Computed properties of Sn2Si3Se6 (C2)

Sn2Si3Se6 was built from Sn5Se6 (C2/m) by replacing 60% of the Sn by Ge in an ordered pattern, then replacing Ge by Si.

How was it computed?
r2SCAN: meta-GGA DFT, gave the structure
HSE06: hybrid DFT, relaxed for itself
PBEsol: plane-wave DFT, relaxed for itself

Computing times, on virtual CPUs of a shared AMD EPYC server
Method | k-points | One run
r2SCAN | 6×6×5 | 2.6 min on 1 CPU
PBEsol | 6×6×5 | 1.8 min on 1 CPU
HSE06 | 6×6×5 | 1.9 min on 8 CPUs
HSE03 | 6×6×5 | 80 s on 8 CPUs
One run is the wall time to compute the 11-atom cell from scratch, at fixed geometry with those k-points, plus any analysis of its bands, orbitals and charges, which differs between methods.

A machine-learned potential finds that this structure, once disturbed, distorts and gains at least 67 meV per atom. HSE06 tends to make a metal's bands too wide and its moments too large, so a GGA is often nearer to measurement. The density of states is a broadened average over interpolated bands, and can be 20% or more from the value at the Fermi level itself.

What does the calculation predict?
Formation energy (eV/atom): r2SCAN gives −0.136, HSE06 gives −0.123, PBEsol gives −0.204
Volume per atom (Å³): r2SCAN gives 24.13, HSE06 gives 24.30, PBEsol gives 22.93
Density of states within 0.4 eV of E_F (states/eV per atom): r2SCAN gives 0.28, HSE06 gives 0.16, PBEsol gives 0.31
Highest phonon at Γ (cm⁻¹): r2SCAN gives 304, PBEsol gives 295

It has no band gap in r2SCAN. It has none in HSE06 or HSE03 either.

What is known of its stability?
At 0 K, r2SCAN finds it unstable, with imaginary vibration at the zone centre (down to 126i cm⁻¹).

Where are the atoms?
data_Sn2Si3Se6
_symmetry_space_group_name_H-M 'C2'
_symmetry_Int_Tables_number 5
_cell_length_a 6.564
_cell_length_b 13.031
_cell_length_c 6.723
_cell_angle_alpha 90
_cell_angle_beta 112.61
_cell_angle_gamma 90
loop_
_atom_site_label
_atom_site_fract_x
_atom_site_fract_y
_atom_site_fract_z
Se1 0.2358 0.466 0.2565
Se2 0.2577 0.1851 0.2399
Se3 0.2477 0.8239 0.2393
Sn1 0 0.0147 0
Si1 0 0.324 0
Si2 0 0.6976 0
Sn2 0 0.1644 0.5
Si3 0 0.8493 0.5